Trigonal Ti2Ni2Zn3 from first principles

The starting structure is a calculated one from the Alexandria database (agm005559308).

Method
The geometry is from r2SCAN (our DFT code, 500 eV cutoff) under symmetry constraints. Single-point runs followed with the hybrid HSE06 (our DFT code). Values from PBEsol (our DFT code) and the machine-learned potential MACE-MPA-0 follow a separate relaxation.

Computing times, on virtual CPUs of a shared AMD EPYC server
Method | k-points | One run
r2SCAN (our DFT code) | 10×10×10 | 60 s on 1 CPU
r2SCAN (VASP) | 10×10×10 | not given
PBEsol (our DFT code) | 10×10×10 | 42 s on 1 CPU
r2SCAN+rVV10 (our DFT code) | 10×10×10 | 58 s on 1 CPU
HSE06 (our DFT code) | 10×10×10 | 85 s on 12 CPUs
MACE-MPA-0 | n/a | under 1 s on 1 CPU
One run is the wall time to compute the 7-atom cell from scratch, at fixed geometry with those k-points, plus any analysis of its bands, orbitals and charges, which differs between methods.

The properties listed below are for a state with no moment on Ni. HSE06 tends to make a metal's bands too wide and its moments too large, so a GGA is often nearer to measurement. The density of states is a broadened average over interpolated bands, and can be 20% or more from the value at the Fermi level itself.

Structure
The crystal is trigonal (R-3m). Its primitive cell in JSON:
{"lattice_angstrom": [[-4.2263, 0.0, 0.0], [-2.1132, -3.6601, 0.0], [2.1132, 1.22, 6.2244]], "species": ["Ti", "Ti", "Ni", "Ni", "Zn", "Zn", "Zn"], "fractional": [[0.3952, 0.3952, 0.1855], [0.6048, 0.6048, 0.8145], [0.2633, 0.2633, 0.7898], [0.7367, 0.7367, 0.2102], [0.0, 0.0, 0.0], [0.1358, 0.1358, 0.4075], [0.8642, 0.8642, 0.5925]]}

Properties
Property | r2SCAN | HSE06 | PBEsol | MACE-MPA-0
Formation energy (eV/atom) | −0.307 | n/a | −0.307 | −0.271
Volume per atom (Å³) | 13.75 | n/a | 13.54 | 14.22
Bulk modulus (GPa) | n/a | n/a | 135 | 114
Density of states at E_F (states/eV per atom) | 0.40 | 0.30 | 0.42 | n/a
Shear modulus (GPa) | n/a | n/a | 42 | 29
Debye temperature from elasticity (K) | n/a | n/a | 339 | 284
Highest phonon at Γ (cm⁻¹) | n/a | n/a | 296 | 243

It has no band gap in r2SCAN. It has none in HSE06 either.

Stability
At 0 K, PBEsol finds no imaginary vibration at the zone centre.